Relaxed structures: In4N2PSb

Biaxial strain was applied to In4N2PSb in the (001) plane. Positive strain is tensile. Indices refer to the conventional cell of the ordered crystal (Cm). The atoms and the rest of the lattice relaxed, so that the only stress is the imposed one.

In4N2PSb (Cm), relaxed in PBEsol (our DFT code):
{"group": "Cm", "cell": {"a": 13.61, "b": 3.774, "c": 6.875, "beta": 98.38}, "sites": [["In", "2a", 0.2735, 0, 0.7405], ["In", "2a", 0.2842, 0.5, 0.2904], ["In", "2a", 0.467, 0.5, 0.9861], ["In", "2a", 0.4883, 0, 0.4953], ["N", "2a", 0.4341, 0, 0.8015], ["N", "2a", 0.4427, 0.5, 0.3178], ["P", "2a", 0.1831, 0.5, 0.5607], ["Sb", "2a", 0.1768, 0, 0.0577]]}

In4N2PSb (Cm), relaxed in LDA (SIESTA):
{"group": "Cm", "cell": {"a": 13.51, "b": 3.776, "c": 6.861, "beta": 98.51}, "sites": [["In", "2a", 0.0119, 0.5, 0.5054], ["In", "2a", 0.0325, 0, 0.0138], ["In", "2a", 0.2168, 0, 0.7094], ["In", "2a", 0.2269, 0.5, 0.2596], ["N", "2a", 0.0572, 0, 0.6827], ["N", "2a", 0.0653, 0.5, 0.1988], ["P", "2a", 0.3168, 0, 0.4382], ["Sb", "2a", 0.3226, 0.5, 0.9421]]}

In4N2PSb (Cm), -1% biaxial strain in the (001) plane, relaxed in r2SCAN (our DFT code):
{"group": "Cm", "cell": {"a": 13.43, "b": 3.779, "c": 7.005, "beta": 97.87}, "sites": [["In", "2a", 0.272, 0, 0.7416], ["In", "2a", 0.2824, 0.5, 0.2905], ["In", "2a", 0.4677, 0.5, 0.9842], ["In", "2a", 0.4884, 0, 0.4938], ["N", "2a", 0.4345, 0, 0.801], ["N", "2a", 0.4427, 0.5, 0.3183], ["P", "2a", 0.1839, 0.5, 0.5617], ["Sb", "2a", 0.1784, 0, 0.0589]]}

In4N2PSb (Cm), -1% biaxial strain in the (001) plane, relaxed in PBEsol (our DFT code):
{"group": "Cm", "cell": {"a": 13.471, "b": 3.736, "c": 6.959, "beta": 97.68}, "sites": [["In", "2a", 0.2732, 0, 0.7418], ["In", "2a", 0.2838, 0.5, 0.2928], ["In", "2a", 0.4667, 0.5, 0.9846], ["In", "2a", 0.4883, 0, 0.4939], ["N", "2a", 0.4348, 0, 0.8003], ["N", "2a", 0.4432, 0.5, 0.3167], ["P", "2a", 0.183, 0.5, 0.5617], ["Sb", "2a", 0.1771, 0, 0.0582]]}

In4N2PSb (Cm), -1% biaxial strain in the (001) plane, relaxed in LDA (SIESTA):
{"group": "Cm", "cell": {"a": 13.38, "b": 3.739, "c": 6.937, "beta": 97.84}, "sites": [["In", "2a", 0.2729, 0, 0.7418], ["In", "2a", 0.2828, 0.5, 0.293], ["In", "2a", 0.4672, 0.5, 0.9847], ["In", "2a", 0.488, 0, 0.4933], ["N", "2a", 0.4353, 0, 0.7999], ["N", "2a", 0.4432, 0.5, 0.316], ["P", "2a", 0.183, 0.5, 0.5628], ["Sb", "2a", 0.1777, 0, 0.0585]]}

In4N2PSb (Cm), +1% biaxial strain in the (001) plane, relaxed in r2SCAN (our DFT code):
{"group": "Cm", "cell": {"a": 13.702, "b": 3.855, "c": 6.868, "beta": 99.28}, "sites": [["In", "2a", 0.0114, 0.5, 0.5036], ["In", "2a", 0.0316, 0, 0.0126], ["In", "2a", 0.2171, 0, 0.7133], ["In", "2a", 0.2274, 0.5, 0.2606], ["N", "2a", 0.0583, 0, 0.6802], ["N", "2a", 0.0665, 0.5, 0.1969], ["P", "2a", 0.3156, 0, 0.44], ["Sb", "2a", 0.3221, 0.5, 0.9428]]}

In4N2PSb (Cm), +1% biaxial strain in the (001) plane, relaxed in PBEsol (our DFT code):
{"group": "Cm", "cell": {"a": 13.744, "b": 3.811, "c": 6.804, "beta": 99.11}, "sites": [["In", "2a", 0.2739, 0, 0.7393], ["In", "2a", 0.2846, 0.5, 0.2881], ["In", "2a", 0.4674, 0.5, 0.9875], ["In", "2a", 0.4884, 0, 0.4967], ["N", "2a", 0.4337, 0, 0.8028], ["N", "2a", 0.4423, 0.5, 0.3191], ["P", "2a", 0.1834, 0.5, 0.5597], ["Sb", "2a", 0.1766, 0, 0.0567]]}

In4N2PSb (Cm), +1% biaxial strain in the (001) plane, relaxed in LDA (SIESTA):
{"group": "Cm", "cell": {"a": 13.652, "b": 3.814, "c": 6.787, "beta": 99.27}, "sites": [["In", "2a", 0.0118, 0.5, 0.5037], ["In", "2a", 0.0321, 0, 0.0122], ["In", "2a", 0.2165, 0, 0.7118], ["In", "2a", 0.2265, 0.5, 0.2612], ["N", "2a", 0.0577, 0, 0.6811], ["N", "2a", 0.0659, 0.5, 0.1972], ["P", "2a", 0.3166, 0, 0.4394], ["Sb", "2a", 0.3229, 0.5, 0.9434]]}

In4N2PSb (Cm), +2% biaxial strain in the (001) plane, relaxed in r2SCAN (our DFT code):
{"group": "Cm", "cell": {"a": 13.838, "b": 3.893, "c": 6.797, "beta": 99.99}, "sites": [["In", "2a", 0.0115, 0.5, 0.5021], ["In", "2a", 0.0313, 0, 0.0111], ["In", "2a", 0.2167, 0, 0.7155], ["In", "2a", 0.2271, 0.5, 0.2619], ["N", "2a", 0.0587, 0, 0.6793], ["N", "2a", 0.067, 0.5, 0.1959], ["P", "2a", 0.3153, 0, 0.4409], ["Sb", "2a", 0.3223, 0.5, 0.9434]]}

In4N2PSb (Cm), +2% biaxial strain in the (001) plane, relaxed in PBEsol (our DFT code):
{"group": "Cm", "cell": {"a": 13.881, "b": 3.849, "c": 6.741, "beta": 99.91}, "sites": [["In", "2a", 0.274, 0, 0.738], ["In", "2a", 0.2848, 0.5, 0.2859], ["In", "2a", 0.4677, 0.5, 0.9891], ["In", "2a", 0.4883, 0, 0.4984], ["N", "2a", 0.4332, 0, 0.8043], ["N", "2a", 0.4418, 0.5, 0.3206], ["P", "2a", 0.1838, 0.5, 0.5583], ["Sb", "2a", 0.1764, 0, 0.0553]]}

In4N2PSb (Cm), +2% biaxial strain in the (001) plane, relaxed in LDA (SIESTA):
{"group": "Cm", "cell": {"a": 13.788, "b": 3.852, "c": 6.726, "beta": 100.05}, "sites": [["In", "2a", 0.2737, 0, 0.7374], ["In", "2a", 0.2837, 0.5, 0.2861], ["In", "2a", 0.4683, 0.5, 0.9894], ["In", "2a", 0.4882, 0, 0.498], ["N", "2a", 0.4336, 0, 0.8044], ["N", "2a", 0.4418, 0.5, 0.3205], ["P", "2a", 0.1838, 0.5, 0.5592], ["Sb", "2a", 0.1769, 0, 0.0551]]}

In4N2PSb (Cm), +2% biaxial strain in the (001) plane, other dimensions held, relaxed in r2SCAN (our DFT code):
{"group": "Cm", "cell": {"a": 13.837, "b": 3.893, "c": 6.943, "beta": 98.75}, "sites": [["In", "2a", 0.0119, 0.5, 0.5049], ["In", "2a", 0.0312, 0, 0.0143], ["In", "2a", 0.2171, 0, 0.7129], ["In", "2a", 0.2274, 0.5, 0.2603], ["N", "2a", 0.0592, 0, 0.6807], ["N", "2a", 0.0673, 0.5, 0.1974], ["P", "2a", 0.3146, 0, 0.4384], ["Sb", "2a", 0.3213, 0.5, 0.9411]]}

In4N2PSb (Cm), +2% biaxial strain in the (001) plane, other dimensions held, relaxed in PBEsol (our DFT code):
{"group": "Cm", "cell": {"a": 13.88, "b": 3.849, "c": 6.88, "beta": 98.54}, "sites": [["In", "2a", 0.2739, 0, 0.7396], ["In", "2a", 0.2845, 0.5, 0.2886], ["In", "2a", 0.4677, 0.5, 0.9857], ["In", "2a", 0.4878, 0, 0.4951], ["N", "2a", 0.4329, 0, 0.8023], ["N", "2a", 0.4414, 0.5, 0.3183], ["P", "2a", 0.1845, 0.5, 0.5616], ["Sb", "2a", 0.1775, 0, 0.0587]]}

In4N2PSb (Cm), +2% biaxial strain in the (001) plane, other dimensions held, relaxed in LDA (SIESTA):
{"group": "Cm", "cell": {"a": 13.787, "b": 3.852, "c": 6.861, "beta": 98.71}, "sites": [["In", "2a", 0.0123, 0.5, 0.5051], ["In", "2a", 0.0317, 0, 0.0138], ["In", "2a", 0.2166, 0, 0.7117], ["In", "2a", 0.2266, 0.5, 0.2607], ["N", "2a", 0.0586, 0, 0.6819], ["N", "2a", 0.0667, 0.5, 0.1976], ["P", "2a", 0.3156, 0, 0.4376], ["Sb", "2a", 0.322, 0.5, 0.9415]]}
